Monoclinic Cs2Hg2Br2ICl3 from first principles

This crystal was built from CsHgBrI2 (P21/m) by replacing 75% of the I by Cl in an ordered pattern.

How was it computed?
r2SCAN: meta-GGA DFT, gave the structure
HSE06: hybrid DFT, at the r2SCAN geometry
PBEsol: plane-wave DFT, relaxed for itself

Computing times, on virtual CPUs of a shared AMD EPYC server
Method | k-points | One run
r2SCAN | 3×4×3 | 96 s on 1 CPU
PBEsol | 3×4×3 | 51 s on 1 CPU
HSE06 | 2×2×2 | 63 s on 1 CPU
One run is the wall time to compute the 10-atom cell from scratch, at fixed geometry with those k-points, plus any analysis of its bands, orbitals and charges, which differs between methods.

An atom moved by 0.9 Å as the cell relaxed, so its bonds may not be those that it was built with. The cell's proportions changed by 48% as it relaxed. Spin-orbit coupling is left out of the properties listed below, though the crystal holds Hg and I. The formation energy's elemental references include the Br2 molecule and the I2 molecule.

Where are the atoms?
The crystal is monoclinic (Pm). Its primitive cell in fractional coordinates:
a, b, c = 7.916, 6.437, 9.709 Å; α, β, γ = 90°, 124.27°, 90°
Br 0.649 0.75 0.7199
Br 0.3393 0.25 0.2665
Cl 0.0502 0.75 0.6518
Cl 0.9532 0.25 0.368
Cl 0.5748 0.75 0.1444
I 0.4505 0.25 0.84
Cs 0.1091 0.75 0.3149
Cs 0.8682 0.25 0.6873
Hg 0.4277 0.75 0.8388
Hg 0.5781 0.25 0.1684

What is known of its stability?
At 0 K, r2SCAN finds a vibration that is very soft or unstable.

What does the calculation predict?
Property | Method and value
Band gap (eV) | r2SCAN gives 2.62, HSE06 gives 3.28, PBEsol gives 2.14
Formation energy (eV/atom) | r2SCAN gives −1.315, PBEsol gives −1.181
Volume per atom (Å³) | r2SCAN gives 40.88, PBEsol gives 40.57
Harmonic-mean electron mass (m_e) | r2SCAN gives 0.514, PBEsol gives 0.468

In r2SCAN the gap is indirect; the valence edge is mainly I p.